Computed properties of Na2AlGaF8 (Amm2)

Na2AlGaF8 was modelled from NaAlF4 (Cmcm) by replacing 50% of the Al by Ga in an ordered pattern.

How was it computed?
VASP relaxed the cell in r2SCAN, with PBE PAW potentials (F, Na_pv, Al, Ga_d), a 520 eV cutoff, Gaussian smearing of 0.02 eV. That geometry also served for the hybrid HSE06@PBE (GPAW). A copy was also relaxed with PBEsol (VASP).

Computing times, on virtual CPUs of a shared AMD EPYC server
Method | k-points | One run
r2SCAN (VASP) | 7×5×7 | not given
r2SCAN (GPAW) | 7×5×7 | 6.6 min on 8 CPUs
PBEsol (VASP) | 7×5×7 | not given
LAK (VASP) | 7×5×7 | not given
HSE06@PBE (GPAW) | 4×3×4 | 5.3 min on 4 CPUs
One run is the wall time to compute the 12-atom cell from scratch, at fixed geometry with those k-points, plus any analysis of its bands, orbitals and charges, which differs between methods.

Where are the atoms?
data_Na2AlGaF8
_symmetry_space_group_name_H-M 'Amm2'
_symmetry_Int_Tables_number 38
_cell_length_a 5.305
_cell_length_b 3.712
_cell_length_c 15.06
_cell_angle_alpha 90
_cell_angle_beta 90
_cell_angle_gamma 90
loop_
_atom_site_label
_atom_site_fract_x
_atom_site_fract_y
_atom_site_fract_z
F1 0.2446 0 0.8248
F2 0.2626 0 0.1711
F3 0.2586 0 0.0028
F4 0 0 0.4206
F5 0.5 0 0.5858
Na1 0 0 0.6926
Na2 0.5 0 0.3014
Ga1 0 0 0.9139
Al1 0.5 0 0.088

What does the calculation predict?
Property | Method and value
Band gap (eV) | r2SCAN gives 6.68, HSE06@PBE gives 8.09, PBEsol gives 5.63
Formation energy (eV/atom) | r2SCAN gives −3.302, PBEsol gives −3.028
Volume per atom (Å³) | r2SCAN gives 12.36, PBEsol gives 12.59
Harmonic-mean electron mass (m_e) | r2SCAN gives 0.620, PBEsol gives 0.612

In r2SCAN the gap is direct; the valence edge is mainly F p; the conduction edge is mainly Ga s and F s.

What is known of its stability?
At 0 K, the machine-learned potential PET-MAD-S 1.6 finds it unstable, with imaginary vibration at the zone centre (down to 35i cm⁻¹).